Relaxed structures: TaNbC2

In TaNbC2, one Nb atom in 8 was replaced by V, Sb or W. All runs used one cell of 32 atoms, in which the atoms and the lattice relaxed.

V substituting for Nb in TaNbC2 (P-6m2), 1 in 8, relaxed in r2SCAN:
{"group": "P-6m2", "cell": {"a": 7.363, "c": 8.818}, "sites": [["C", "1c", "1/3", "2/3", 0], ["C", "1d", "1/3", "2/3", 0.5], ["C", "2g", 0, 0, 0.2447], ["C", "3j", 0.3202, 0.1601, 0], ["C", "3k", 0.3325, 0.1663, 0.5], ["C", "6n", 0.5003, 0.0006, 0.2496], ["Nb", "1b", 0, 0, 0.5], ["Nb", "3j", 0.5004, 0.0008, 0], ["Nb", "3k", 0.5003, 0.0005, 0.5], ["Ta", "2h", "1/3", "2/3", 0.2506], ["Ta", "6n", 0.3313, 0.1657, 0.2475], ["V", "1a", 0, 0, 0]]}

V substituting for Nb in TaNbC2 (P-6m2), 1 in 8, relaxed in PBE:
{"group": "P-6m2", "cell": {"a": 7.389, "c": 8.828}, "sites": [["C", "1c", "1/3", "2/3", 0], ["C", "1d", "1/3", "2/3", 0.5], ["C", "2g", 0, 0, 0.2448], ["C", "3j", 0.3206, 0.1603, 0], ["C", "3k", 0.3326, 0.1663, 0.5], ["C", "6n", 0.5003, 0.0006, 0.2496], ["Nb", "1b", 0, 0, 0.5], ["Nb", "3j", 0.5005, 0.001, 0], ["Nb", "3k", 0.5003, 0.0007, 0.5], ["Ta", "2h", "1/3", "2/3", 0.2505], ["Ta", "6n", 0.3313, 0.1656, 0.2476], ["V", "1a", 0, 0, 0]]}

Sb substituting for Nb in TaNbC2 (P-6m2), 1 in 8, relaxed in r2SCAN:
{"group": "P-6m2", "cell": {"a": 7.397, "c": 8.939}, "sites": [["C", "1c", "1/3", "2/3", 0], ["C", "1d", "1/3", "2/3", 0.5], ["C", "2g", 0, 0, 0.2529], ["C", "3j", 0.3337, 0.1669, 0], ["C", "3k", 0.3303, 0.1651, 0.5], ["C", "6n", 0.5002, 0.0004, 0.2505], ["Nb", "1b", 0, 0, 0.5], ["Nb", "3j", 0.501, 0.0019, 0], ["Nb", "3k", 0.0005, 0.5003, 0.5], ["Sb", "1a", 0, 0, 0], ["Ta", "2h", "1/3", "2/3", 0.2491], ["Ta", "6n", 0.3356, 0.1678, 0.2579]]}

Sb substituting for Nb in TaNbC2 (P-6m2), 1 in 8, relaxed in PBE:
{"group": "P-6m2", "cell": {"a": 7.427, "c": 8.953}, "sites": [["C", "1c", "1/3", "2/3", 0], ["C", "1d", "1/3", "2/3", 0.5], ["C", "2g", 0, 0, 0.2536], ["C", "3j", 0.3368, 0.1684, 0], ["C", "3k", 0.3303, 0.1652, 0.5], ["C", "6n", 0.5, 0.0001, 0.2505], ["Nb", "1b", 0, 0, 0.5], ["Nb", "3j", 0.5008, 0.0017, 0], ["Nb", "3k", 0.0004, 0.5002, 0.5], ["Sb", "1a", 0, 0, 0], ["Ta", "2h", "1/3", "2/3", 0.2494], ["Ta", "6n", 0.3359, 0.168, 0.2577]]}

W substituting for Nb in TaNbC2 (P-6m2), 1 in 8, relaxed in r2SCAN:
{"group": "P-6m2", "cell": {"a": 7.381, "c": 8.83}, "sites": [["C", "1c", "1/3", "2/3", 0], ["C", "1d", "1/3", "2/3", 0.5], ["C", "2g", 0, 0, 0.2482], ["C", "3j", 0.3248, 0.1624, 0], ["C", "3k", 0.3338, 0.1669, 0.5], ["C", "6n", 0.5002, 0.0005, 0.2498], ["Nb", "1b", 0, 0, 0.5], ["Nb", "3j", 0.0002, 0.5001, 0], ["Nb", "3k", 0.0002, 0.5001, 0.5], ["Ta", "2h", "1/3", "2/3", 0.2508], ["Ta", "6n", 0.3328, 0.1664, 0.2492], ["W", "1a", 0, 0, 0]]}

W substituting for Nb in TaNbC2 (P-6m2), 1 in 8, relaxed in PBE:
{"group": "P-6m2", "cell": {"a": 7.406, "c": 8.842}, "sites": [["C", "1c", "1/3", "2/3", 0], ["C", "1d", "1/3", "2/3", 0.5], ["C", "2g", 0, 0, 0.2482], ["C", "3j", 0.3252, 0.1626, 0], ["C", "3k", 0.3338, 0.1669, 0.5], ["C", "6n", 0.5003, 0.0005, 0.2498], ["Nb", "1b", 0, 0, 0.5], ["Nb", "3j", 0.0001, 0.5001, 0], ["Nb", "3k", 0.0002, 0.5001, 0.5], ["Ta", "2h", "1/3", "2/3", 0.2507], ["Ta", "6n", 0.3328, 0.1664, 0.2494], ["W", "1a", 0, 0, 0]]}
